Computed properties of Hf2TiNiSi4 (Pmm2)

The starting structure is that of TiSi (Pmm2), with 1/2 of the Ti replaced by Hf and 1/4 of the Ti replaced by Ni in one ordered arrangement.

Method
The geometry is from r2SCAN (VASP, 500 eV cutoff) under symmetry constraints. Single-point runs followed with the hybrid HSE06 (VASP). Values from PBEsol (VASP) follow a separate relaxation.

Computing times, on virtual CPUs of a shared Intel Xeon server
Method | k-points | One run
r2SCAN (VASP) | 10×5×8 | not given
r2SCAN (GPAW) | 10×5×8 | 3.2 min on 8 CPUs
PBEsol (VASP) | 10×5×8 | not given
MS-PBEl (VASP) | 10×5×8 | not given
MS2 (VASP) | 10×5×8 | not given
HSE06 (VASP) | 10×6×8 | not given
RPA@r2SCAN (VASP) | n/a | not given
PBEsol+DMFT (w2dynamics) | 10×8×6 | not given
One run is the wall time to compute the 8-atom cell from scratch, at fixed geometry with those k-points, plus any analysis of its bands, orbitals and charges, which differs between methods. HSE06 (VASP) takes its exact exchange from every second k-point along each axis. The RPA's time for a cell covers about twenty starts of its program, on the primitive cell and several k-meshes, which count as one run. DMFT's k-points and times are for primitive cells, which can have fewer atoms, and one run covers its bands and all the iterations of its loop.

A machine-learned potential finds that this structure, once disturbed, distorts and gains at least 125 meV per atom. The properties listed below are for a state with no moment on Ni. HSE06 tends to make a metal's bands too wide and its moments too large, so a GGA is often nearer to measurement. The density of states is a broadened average over interpolated bands, and can be 20% or more from the value at the Fermi level itself.

Properties
Method | Formation energy (eV/atom) | Volume per atom (Å³) | Density of states at E_F (states/eV per atom)
r2SCAN | −0.431 | 15.41 | 0.42
HSE06 | n/a | n/a | 0.29
PBEsol | −0.520 | 15.14 | 0.48

It has no band gap in r2SCAN, and the states at the Fermi level are mainly Ti d and Hf d. It has none in HSE06 either. Dynamical mean-field theory (PBEsol+DMFT in w2dynamics; U = 8.5 eV and J = 0.93 eV on Ni d; U = 3.7 eV and J = 0.57 eV on Ti d) describes the paramagnet at 600 K. Such results depend on U and J. The paramagnet is a Fermi liquid. It has a mass enhancement of 1.1 and no large unscreened d moment.

Stability
At 0 K, the machine-learned potential PET-OMat-S finds it unstable against strain. The RPA's numerical error is about 5 meV per atom in a crystal with a clear gap and 15 in one without, or at times three times that, so it doesn't resolve smaller differences. Its formation energies count from magnetic elements whose own energies can be 0.1 to 0.2 eV per atom off. In RPA@r2SCAN (VASP), at the r2SCAN geometry, this crystal's formation energy from the elements is −0.335 eV/atom.

Structure
data_Hf2TiNiSi4
_symmetry_space_group_name_H-M 'Pmm2'
_symmetry_Int_Tables_number 25
_cell_length_a 3.738
_cell_length_b 6.787
_cell_length_c 4.859
_cell_angle_alpha 90
_cell_angle_beta 90
_cell_angle_gamma 90
loop_
_atom_site_label
_atom_site_fract_x
_atom_site_fract_y
_atom_site_fract_z
Si1 0 0.2684 0.6237
Si2 0.5 0.2948 0.989
Ti1 0.5 0.5 0.4677
Ni1 0 0.5 0.9942
Hf1 0.5 0 0.6081
Hf2 0 0 0.1108